Relaxed structures: SnCdO2

In a sheet of SnCdO2, a fraction x of the Cd atoms was replaced by Mg. Every composition used one cell of 16 atoms with 4 of these sites, and the atoms and the in-plane lattice relaxed.

A sheet of Sn4MgCd3O8, relaxed in PBEsol:
16
Lattice="8.0741 0 0 0 8.0741 0 0 0 14.7023" pbc="T T F"
Cd 6.056 6.056 6.361
Cd 6.056 2.019 6.466
Cd 2.019 6.056 6.466
Mg 2.019 2.019 6.891
O 6.056 0.001 7.122
O 6.056 4.036 7.122
O 0.001 6.056 7.122
O 4.036 6.056 7.122
O 2.019 0.065 7.223
O 0.065 2.019 7.223
O 3.972 2.019 7.223
O 2.019 3.972 7.223
Sn 4.048 4.048 8.21
Sn 8.063 4.048 8.21
Sn 4.048 8.063 8.21
Sn 8.063 8.063 8.21

A sheet of Sn2MgCdO4, relaxed in PBEsol:
16
Lattice="7.9819 0 0 0 7.9819 0 0 0 14.68" pbc="T T F"
Cd 5.986 1.995 6.429
Cd 1.995 5.986 6.429
Mg 1.995 1.995 6.77
Mg 5.986 5.986 6.77
O 1.995 0.056 7.133
O 0.056 1.995 7.133
O 3.935 1.995 7.133
O 1.995 3.935 7.133
O 5.986 4.046 7.133
O 4.046 5.986 7.133
O 7.926 5.986 7.133
O 5.986 7.926 7.133
Sn 0 0 8.194
Sn 3.991 0 8.194
Sn 0 3.991 8.194
Sn 3.991 3.991 8.194

A sheet of Sn4Mg3CdO8, relaxed in PBEsol:
16
Lattice="7.878 0 0 0 7.878 0 0 0 14.6577" pbc="T T F"
Cd 5.909 5.909 6.325
Mg 5.909 1.97 6.736
Mg 1.97 5.909 6.736
Mg 1.97 1.97 6.777
O 1.97 0.004 7.104
O 5.909 0.052 7.091
O 0.004 1.97 7.104
O 3.935 1.97 7.104
O 1.97 3.935 7.104
O 5.909 3.887 7.091
O 0.052 5.909 7.091
O 3.887 5.909 7.091
Sn 3.947 3.947 8.181
Sn 7.87 3.947 8.181
Sn 3.947 7.87 8.181
Sn 7.87 7.87 8.181
